Relaxed structures: Ti2Si

In Ti2Si, every Ti atom was replaced by Sc, Mo or Ta. Each began in the structure of Ti2Si, and the atoms and the lattice relaxed within its symmetry.

Ti2Si (P4/nmm), relaxed in BEEF-vdW (VASP):
{"group": "P4/nmm", "origin": 2, "cell": {"a": 3.648, "c": 7.08}, "sites": [["Si", "2c", 0.25, 0.25, 0.2732], ["Ti", "2a", 0.25, 0.75, 0], ["Ti", "2c", 0.25, 0.25, 0.6411]]}

Sc2Si (P4/nmm), relaxed in r2SCAN (our DFT code):
{"group": "P4/nmm", "origin": 2, "cell": {"a": 4.054, "c": 7.407}, "sites": [["Sc", "2a", 0.25, 0.75, 0], ["Sc", "2c", 0.25, 0.25, 0.6464], ["Si", "2c", 0.25, 0.25, 0.27]]}

Sc2Si (P4/nmm), relaxed in PBEsol (our DFT code):
{"group": "P4/nmm", "origin": 2, "cell": {"a": 3.999, "c": 7.367}, "sites": [["Sc", "2a", 0.25, 0.75, 0], ["Sc", "2c", 0.25, 0.25, 0.6453], ["Si", "2c", 0.25, 0.25, 0.2704]]}

Sc2Si (P4/nmm), relaxed in LDA (VASP):
{"group": "P4/nmm", "origin": 2, "cell": {"a": 3.948, "c": 7.325}, "sites": [["Sc", "2a", 0.25, 0.75, 0], ["Sc", "2c", 0.25, 0.25, 0.6457], ["Si", "2c", 0.25, 0.25, 0.2719]]}

Sc2Si (P4/nmm), relaxed in BEEF-vdW (VASP):
{"group": "P4/nmm", "origin": 2, "cell": {"a": 4.041, "c": 7.411}, "sites": [["Sc", "2a", 0.25, 0.75, 0], ["Sc", "2c", 0.25, 0.25, 0.6464], ["Si", "2c", 0.25, 0.25, 0.2707]]}

Mo2Si (P4/nmm), unstable to distortion according to a learned potential, relaxed in r2SCAN (our DFT code):
{"group": "P4/nmm", "origin": 2, "cell": {"a": 3.622, "c": 6.822}, "sites": [["Mo", "2a", 0.25, 0.75, 0], ["Mo", "2c", 0.25, 0.25, 0.6587], ["Si", "2c", 0.25, 0.25, 0.2887]]}

Mo2Si (P4/nmm), unstable to distortion according to a learned potential, relaxed in PBEsol (our DFT code):
{"group": "P4/nmm", "origin": 2, "cell": {"a": 3.606, "c": 6.785}, "sites": [["Mo", "2a", 0.25, 0.75, 0], ["Mo", "2c", 0.25, 0.25, 0.6592], ["Si", "2c", 0.25, 0.25, 0.2885]]}

Mo2Si (P4/nmm), unstable to distortion according to a learned potential, relaxed in LDA (VASP):
{"group": "P4/nmm", "origin": 2, "cell": {"a": 3.59, "c": 6.764}, "sites": [["Mo", "2a", 0.25, 0.75, 0], ["Mo", "2c", 0.25, 0.25, 0.6597], ["Si", "2c", 0.25, 0.25, 0.2894]]}

Mo2Si (P4/nmm), unstable to distortion according to a learned potential, relaxed in BEEF-vdW (VASP):
{"group": "P4/nmm", "origin": 2, "cell": {"a": 3.643, "c": 6.846}, "sites": [["Mo", "2a", 0.25, 0.75, 0], ["Mo", "2c", 0.25, 0.25, 0.6583], ["Si", "2c", 0.25, 0.25, 0.2879]]}

Ta2Si (P4/nmm), relaxed in r2SCAN (our DFT code):
{"group": "P4/nmm", "origin": 2, "cell": {"a": 3.727, "c": 7.102}, "sites": [["Si", "2c", 0.25, 0.25, 0.2743], ["Ta", "2a", 0.25, 0.75, 0], ["Ta", "2c", 0.25, 0.25, 0.6394]]}

Ta2Si (P4/nmm), relaxed in PBEsol (our DFT code):
{"group": "P4/nmm", "origin": 2, "cell": {"a": 3.709, "c": 7.076}, "sites": [["Si", "2c", 0.25, 0.25, 0.2748], ["Ta", "2a", 0.25, 0.75, 0], ["Ta", "2c", 0.25, 0.25, 0.6401]]}

Ta2Si (P4/nmm), relaxed in LDA (VASP):
{"group": "P4/nmm", "origin": 2, "cell": {"a": 3.688, "c": 7.055}, "sites": [["Si", "2c", 0.25, 0.25, 0.2754], ["Ta", "2a", 0.25, 0.75, 0], ["Ta", "2c", 0.25, 0.25, 0.64]]}

Ta2Si (P4/nmm), relaxed in BEEF-vdW (VASP):
{"group": "P4/nmm", "origin": 2, "cell": {"a": 3.749, "c": 7.124}, "sites": [["Si", "2c", 0.25, 0.25, 0.2745], ["Ta", "2a", 0.25, 0.75, 0], ["Ta", "2c", 0.25, 0.25, 0.6401]]}

Mo2Si (P4/nmm), held on the lattice of Ti2Si, relaxed in r2SCAN (our DFT code):
{"group": "P4/nmm", "origin": 2, "cell": {"a": 3.649, "c": 7.058}, "sites": [["Mo", "2a", 0.25, 0.75, 0], ["Mo", "2c", 0.25, 0.25, 0.6615], ["Si", "2c", 0.25, 0.25, 0.2883]]}

Mo2Si (P4/nmm), held on the lattice of Ti2Si, relaxed in PBEsol (our DFT code):
{"group": "P4/nmm", "origin": 2, "cell": {"a": 3.606, "c": 7.049}, "sites": [["Mo", "2a", 0.25, 0.75, 0], ["Mo", "2c", 0.25, 0.25, 0.6617], ["Si", "2c", 0.25, 0.25, 0.2885]]}

Mo2Si (P4/nmm), held on the lattice of Ti2Si, relaxed in LDA (VASP):
{"group": "P4/nmm", "origin": 2, "cell": {"a": 3.565, "c": 7.02}, "sites": [["Mo", "2a", 0.25, 0.75, 0], ["Mo", "2c", 0.25, 0.25, 0.6616], ["Si", "2c", 0.25, 0.25, 0.29]]}

Mo2Si (P4/nmm), held on the lattice of Ti2Si, relaxed in BEEF-vdW (VASP):
{"group": "P4/nmm", "origin": 2, "cell": {"a": 3.648, "c": 7.08}, "sites": [["Mo", "2a", 0.25, 0.75, 0], ["Mo", "2c", 0.25, 0.25, 0.6605], ["Si", "2c", 0.25, 0.25, 0.2879]]}
